Trigonal Mn3InO6 from first principles

This crystal was modelled from Ti3GaO6 (R3; itself made from Ti2O3 by substitution) by replacing Ga by In, then replacing Ti by Mn.

VASP relaxed the cell in PBEsol, with PBE PAW potentials (O, Mn_pv, In_d), a 520 eV cutoff, Gaussian smearing of 0.1 eV. A copy was also relaxed with the machine-learned potential PET-OMat-S.

Computing times, on virtual CPUs of a shared server
Method | k-points | One run
PBEsol (VASP) | 8×8×8 | 3.4 min on 12 CPUs
PET-OMat-S | n/a | under 1 s on 1 CPU
One run is the wall time to compute the 10-atom cell from scratch, at fixed geometry with those k-points, plus any analysis of its bands, orbitals and charges, which differs between methods.

A machine-learned potential finds that this structure, once disturbed, distorts and gains at least 7 meV per atom. The density of states is a broadened average over interpolated bands, and can be 20% or more from the value at the Fermi level itself. PBEsol often misses the gap of magnetic compounds like this one. The formation energy's elemental references include antiferromagnetic fcc Mn. Bulk Mn3InO6 was computed with parallel spins. At its relaxed geometry under PBEsol, the lower of two antiparallel starts ends about 25 meV per magnetic atom lower, so the moment, gap and stability given are not the ground state's.

data_Mn3InO6
_symmetry_space_group_name_H-M 'R3'
_symmetry_Int_Tables_number 146
_cell_length_a 5.157
_cell_length_b 5.157
_cell_length_c 13.796
_cell_angle_alpha 90
_cell_angle_beta 90
_cell_angle_gamma 120
loop_
_atom_site_label
_atom_site_fract_x
_atom_site_fract_y
_atom_site_fract_z
O1 0.0427 0.3155 0.2498
O2 0.3535 0.3215 0.0771
Mn1 0 0 0.3533
Mn2 0 0 0.1464
Mn3 0 0 0.6547
In1 0 0 0.8648

Method | Formation energy (eV/atom) | Spin moment per atom (μB) | Volume per atom (Å³) | Density of states at E_F (states/eV per atom)
PBEsol | −1.624 | 1.20 | 10.59 | 0.32
PET-OMat-S | n/a | n/a | 11.35 | n/a

It has no band gap in PBEsol, and the states at the Fermi level are mainly Mn d and O p.

At 0 K, PET-OMat-S finds it unstable, with imaginary vibration at the zone centre (down to 341i cm⁻¹).